Relaxed structures: RhPtPd6

One point defect at a time was put into RhPtPd6: Rh vacancy; Pd vacancy (next to 8 Pd and 4 Pt). The perfect cell has 32 atoms. Its lattice was held, and the atoms relaxed.

RhPtPd6 (P4/mmm), relaxed in r2SCAN:
{"group": "P4/mmm", "cell": {"a": 3.894, "c": 7.801}, "sites": [["Pd", "1c", 0.5, 0.5, 0], ["Pd", "1d", 0.5, 0.5, 0.5], ["Pd", "4i", 0, 0.5, 0.2462], ["Pt", "1b", 0, 0, 0.5], ["Rh", "1a", 0, 0, 0]]}

RhPtPd6 (P4/mmm), relaxed in r2SCAN+rVV10:
{"group": "P4/mmm", "cell": {"a": 3.877, "c": 7.767}, "sites": [["Pd", "1c", 0.5, 0.5, 0], ["Pd", "1d", 0.5, 0.5, 0.5], ["Pd", "4i", 0, 0.5, 0.2464], ["Pt", "1b", 0, 0, 0.5], ["Rh", "1a", 0, 0, 0]]}

A neutral Rh vacancy in RhPtPd6 (P4/mmm), 32-atom cell, relaxed in r2SCAN:
{"group": "I4/mmm", "cell": {"a": 7.787, "c": 15.602}, "sites": [["Pd", "8f", 0.25, 0.25, 0.25], ["Pd", "8h", 0.2491, 0.2491, 0], ["Pd", "16n", 0, 0.2474, 0.1215], ["Pd", "16n", 0, 0.2512, 0.3767], ["Pt", "4d", 0, 0.5, 0.25], ["Pt", "4e", 0, 0, 0.2489], ["Rh", "2b", 0, 0, 0.5], ["Rh", "4c", 0, 0.5, 0]]}

A neutral Rh vacancy in RhPtPd6 (P4/mmm), 32-atom cell, relaxed in PBEsol:
{"group": "I4/mmm", "cell": {"a": 7.73, "c": 15.481}, "sites": [["Pd", "8f", 0.25, 0.25, 0.25], ["Pd", "8h", 0.2491, 0.2491, 0], ["Pd", "16n", 0, 0.2473, 0.1217], ["Pd", "16n", 0, 0.2513, 0.3766], ["Pt", "4d", 0, 0.5, 0.25], ["Pt", "4e", 0, 0, 0.2491], ["Rh", "2b", 0, 0, 0.5], ["Rh", "4c", 0, 0.5, 0]]}

A neutral Rh vacancy in RhPtPd6 (P4/mmm), 32-atom cell, relaxed in r2SCAN+rVV10:
{"group": "I4/mmm", "cell": {"a": 7.755, "c": 15.534}, "sites": [["Pd", "8f", 0.25, 0.25, 0.25], ["Pd", "8h", 0.2488, 0.2488, 0], ["Pd", "16n", 0, 0.2471, 0.1215], ["Pd", "16n", 0, 0.2513, 0.3768], ["Pt", "4d", 0, 0.5, 0.25], ["Pt", "4e", 0, 0, 0.2492], ["Rh", "2b", 0, 0, 0.5], ["Rh", "4c", 0, 0.5, 0]]}

A neutral Pd vacancy (next to 8 Pd and 4 Pt) in RhPtPd6 (P4/mmm), 32-atom cell, relaxed in r2SCAN:
{"group": "I4/mmm", "cell": {"a": 7.787, "c": 15.602}, "sites": [["Pd", "2a", 0, 0, 0], ["Pd", "4c", 0, 0.5, 0], ["Pd", "4d", 0, 0.5, 0.25], ["Pd", "4e", 0, 0, 0.25], ["Pd", "16n", 0, 0.2453, 0.3764], ["Pd", "16n", 0, 0.2513, 0.1263], ["Pt", "8h", 0.248, 0.248, 0.5], ["Rh", "8f", 0.25, 0.25, 0.25]]}

A neutral Pd vacancy (next to 8 Pd and 4 Pt) in RhPtPd6 (P4/mmm), 32-atom cell, relaxed in PBEsol:
{"group": "I4/mmm", "cell": {"a": 7.73, "c": 15.481}, "sites": [["Pd", "2a", 0, 0, 0], ["Pd", "4c", 0, 0.5, 0], ["Pd", "4d", 0, 0.5, 0.25], ["Pd", "4e", 0, 0, 0.2499], ["Pd", "16n", 0, 0.2455, 0.3762], ["Pd", "16n", 0, 0.2513, 0.1262], ["Pt", "8h", 0.2477, 0.2477, 0.5], ["Rh", "8f", 0.25, 0.25, 0.25]]}

A neutral Pd vacancy (next to 8 Pd and 4 Pt) in RhPtPd6 (P4/mmm), 32-atom cell, relaxed in r2SCAN+rVV10:
{"group": "I4/mmm", "cell": {"a": 7.755, "c": 15.534}, "sites": [["Pd", "2a", 0, 0, 0], ["Pd", "4c", 0, 0.5, 0], ["Pd", "4d", 0, 0.5, 0.25], ["Pd", "4e", 0, 0, 0.2499], ["Pd", "16n", 0, 0.2452, 0.3764], ["Pd", "16n", 0, 0.2513, 0.1263], ["Pt", "8h", 0.2477, 0.2477, 0.5], ["Rh", "8f", 0.25, 0.25, 0.25]]}
